Relaxed structures: InSbSe

In a sheet of InSbSe, one Sb atom in 12 (site 2 of 2) was replaced by Te or Pb. All runs used one cell of 36 atoms, in which the atoms and the in-plane lattice relaxed.

A sheet of InSbSe, relaxed in r2SCAN:
36
Lattice="0 -13.769 0 12.2472 6.8845 0 0 0 17.4164" pbc="T T F"
Se 2.041 -7.86 6.604
Se 6.124 -7.86 6.604
Se 10.206 -7.86 6.604
Se 2.041 -0.975 6.604
Se 6.124 -0.975 6.604
Se 10.206 -0.975 6.604
Se 0 -11.302 6.969
Se 4.082 -11.302 6.969
Se 0 -4.417 6.969
Se 4.082 -4.417 6.969
Se 8.165 -4.417 6.969
Se 8.165 2.467 6.969
In 0 -13.744 7.97
In 0 -6.859 7.97
In 4.082 -6.859 7.97
In 8.165 -6.859 7.97
In 4.082 0.025 7.97
In 8.165 0.025 7.97
In 2.041 -10.052 8.095
In 6.124 -10.052 8.095
In 2.041 -3.167 8.095
In 6.124 -3.167 8.095
In 10.206 -3.167 8.095
In 10.206 3.717 8.095
Sb 2.041 -9.419 10.838
Sb 6.124 -9.419 10.838
Sb 0 -7.433 10.751
Sb 4.082 -7.433 10.751
Sb 8.165 -7.433 10.751
Sb 2.041 -2.535 10.838
Sb 6.124 -2.535 10.838
Sb 10.206 -2.535 10.838
Sb 0 -0.549 10.751
Sb 4.082 -0.549 10.751
Sb 8.165 -0.549 10.751
Sb 10.206 4.35 10.838

A sheet of InSbSe, relaxed in PBEsol:
36
Lattice="0 -13.6655 0 12.1167 6.8327 0 0 0 17.4164" pbc="T T F"
Se 2.019 -7.801 6.603
Se 6.058 -7.801 6.603
Se 10.097 -7.801 6.603
Se 2.019 -0.968 6.603
Se 6.058 -0.968 6.603
Se 10.097 -0.968 6.603
Se 0 -11.219 6.951
Se 4.039 -11.219 6.951
Se 0 -4.386 6.951
Se 4.039 -4.386 6.951
Se 8.078 -4.386 6.951
Se 8.078 2.447 6.951
In 0 -13.639 7.985
In 0 -6.806 7.985
In 4.039 -6.806 7.985
In 8.078 -6.806 7.985
In 4.039 0.026 7.985
In 8.078 0.026 7.985
In 2.019 -9.975 8.102
In 6.058 -9.975 8.102
In 2.019 -3.143 8.102
In 6.058 -3.143 8.102
In 10.097 -3.143 8.102
In 10.097 3.69 8.102
Sb 2.019 -9.359 10.834
Sb 6.058 -9.359 10.834
Sb 0 -7.367 10.752
Sb 4.039 -7.367 10.752
Sb 8.078 -7.367 10.752
Sb 2.019 -2.527 10.834
Sb 6.058 -2.527 10.834
Sb 10.097 -2.527 10.834
Sb 0 -0.534 10.752
Sb 4.039 -0.534 10.752
Sb 8.078 -0.534 10.752
Sb 10.097 4.306 10.834

Te substituting for Sb (site 2 of 2) in a sheet of InSbSe, 1 in 12, relaxed in r2SCAN:
36
Lattice="0 -13.8076 0 12.3638 6.9038 0 0 0 17.4164" pbc="T T F"
Se 6.205 -7.88 6.599
Se 10.309 -7.875 6.625
Se 2.061 -0.986 6.622
Se 6.176 -0.971 6.625
Se 10.28 -0.976 6.599
Se 2.061 -7.823 6.656
Se 4.159 -11.358 6.995
Se 12.326 -4.455 6.995
Se 4.125 -4.418 6.984
Se 8.227 -4.437 6.975
Se 8.258 2.466 6.975
Se 12.361 2.486 6.984
In 2.061 -10.105 7.929
In 4.18 -6.858 7.958
In 8.253 -6.882 7.979
In 0.007 -0.012 7.992
In 4.115 -0.012 7.992
In 8.232 0.022 7.979
In 12.306 0.046 7.958
In 6.218 -10.076 8.075
In 2.061 -3.186 8.109
In 6.184 -3.176 8.102
In 10.267 -3.172 8.075
In 10.301 3.728 8.102
Te 2.061 -9.281 10.676
Sb 6.228 -9.485 10.831
Sb 8.244 -7.468 10.764
Sb 4.28 -7.425 10.754
Sb 10.257 -2.582 10.831
Sb 6.175 -2.55 10.85
Sb 0.005 -0.576 10.775
Sb 4.117 -0.576 10.775
Sb 8.241 -0.564 10.764
Sb 12.205 -0.521 10.754
Sb 10.31 4.354 10.85
Sb 2.061 -2.551 10.856

Te substituting for Sb (site 2 of 2) in a sheet of InSbSe, 1 in 12, relaxed in PBEsol:
36
Lattice="0 -13.7083 0 12.2308 6.8542 0 0 0 17.4164" pbc="T T F"
Se 6.134 -7.824 6.586
Se 10.196 -7.816 6.628
Se 2.038 -0.987 6.63
Se 6.112 -0.962 6.628
Se 10.173 -0.97 6.586
Se 2.038 -7.749 6.659
Se 8.123 -4.408 6.947
Se 8.184 2.446 6.947
Se 4.112 -11.283 6.962
Se 4.079 -4.382 6.996
Se 12.195 -4.429 6.962
Se 12.229 2.472 6.996
In 2.038 -10.027 7.923
In 4.142 -6.81 7.98
In 8.155 -6.828 7.986
In 0.007 -0.007 8.008
In 4.07 -0.007 8.008
In 8.153 0.026 7.986
In 12.165 0.044 7.98
In 6.155 -10.011 8.057
In 2.038 -3.156 8.145
In 10.153 -3.156 8.057
In 6.122 -3.144 8.124
In 10.186 3.71 8.124
Te 2.038 -9.235 10.664
Sb 6.176 -9.469 10.807
Sb 4.251 -7.403 10.755
Sb 8.121 -7.399 10.759
Sb 10.132 -2.615 10.807
Sb 0 -0.537 10.78
Sb 4.077 -0.537 10.78
Sb 8.187 -0.544 10.759
Sb 12.057 -0.549 10.755
Sb 2.038 -2.513 10.876
Sb 6.119 -2.514 10.858
Sb 10.189 4.34 10.858

Pb substituting for Sb (site 2 of 2) in a sheet of InSbSe, 1 in 12, spin-polarized, relaxed in r2SCAN:
36
Lattice="0 -13.709 0 12.3279 6.8545 0 0 0 17.4164" pbc="T T F"
Se 2.055 -7.831 6.587
Se 6.188 -7.825 6.581
Se 10.289 -7.796 6.593
Se 10.249 -0.97 6.581
Se 2.055 -0.949 6.598
Se 6.148 -0.942 6.593
Se 8.196 -4.382 6.936
Se 8.242 2.473 6.936
Se 0.034 -11.191 7.049
Se 4.075 -11.191 7.049
Se 0.004 -4.383 6.957
Se 4.105 -4.383 6.957
In 4.123 -6.835 7.909
In 12.314 0.02 7.909
In 0.007 -13.659 7.962
In 8.228 -6.815 7.952
In 8.209 0.039 7.952
In 4.102 0.05 7.962
In 6.194 -10.013 8.079
In 10.243 -3.158 8.079
In 2.055 -3.143 8.088
In 6.155 -3.138 8.081
In 10.282 3.717 8.081
In 2.055 -9.901 8.279
Sb 4.131 -7.549 10.644
Sb 12.306 -0.694 10.644
Sb 8.257 -7.384 10.732
Sb 0.015 -0.536 10.737
Sb 4.094 -0.536 10.737
Sb 8.18 -0.529 10.732
Sb 6.251 -9.4 10.825
Sb 2.055 -2.521 10.833
Sb 6.14 -2.515 10.825
Sb 10.186 -2.546 10.825
Sb 10.297 4.34 10.825
Pb 2.055 -9.586 11.255

Pb substituting for Sb (site 2 of 2) in a sheet of InSbSe, 1 in 12, spin-polarized, relaxed in PBEsol:
36
Lattice="0 -13.5918 0 12.2022 6.7959 0 0 0 17.4164" pbc="T T F"
Se 2.034 -7.774 6.581
Se 6.126 -7.756 6.576
Se 10.184 -7.729 6.589
Se 10.144 -0.961 6.576
Se 2.034 -0.945 6.596
Se 6.086 -0.933 6.589
Se 8.105 -4.342 6.915
Se 8.165 2.454 6.915
Se 0.04 -11.085 7.023
Se 4.027 -11.085 7.023
Se 0.008 -4.346 6.962
Se 4.06 -4.346 6.962
In 4.078 -6.785 7.925
In 12.192 0.011 7.925
In 0.007 -13.531 7.966
In 8.144 -6.753 7.962
In 8.126 0.043 7.962
In 4.06 0.061 7.966
In 6.133 -9.928 8.079
In 2.034 -3.107 8.114
In 6.093 -3.104 8.096
In 10.137 -3.132 8.079
In 10.176 3.692 8.096
In 2.034 -9.813 8.301
Sb 4.075 -7.519 10.645
Sb 12.195 -0.723 10.645
Sb 8.165 -7.303 10.729
Sb 0.01 -0.494 10.731
Sb 4.057 -0.494 10.731
Sb 8.104 -0.507 10.729
Sb 6.203 -9.348 10.817
Sb 10.067 -2.552 10.817
Sb 2.034 -2.477 10.843
Sb 6.074 -2.486 10.828
Sb 10.196 4.31 10.828
Pb 2.034 -9.575 11.244
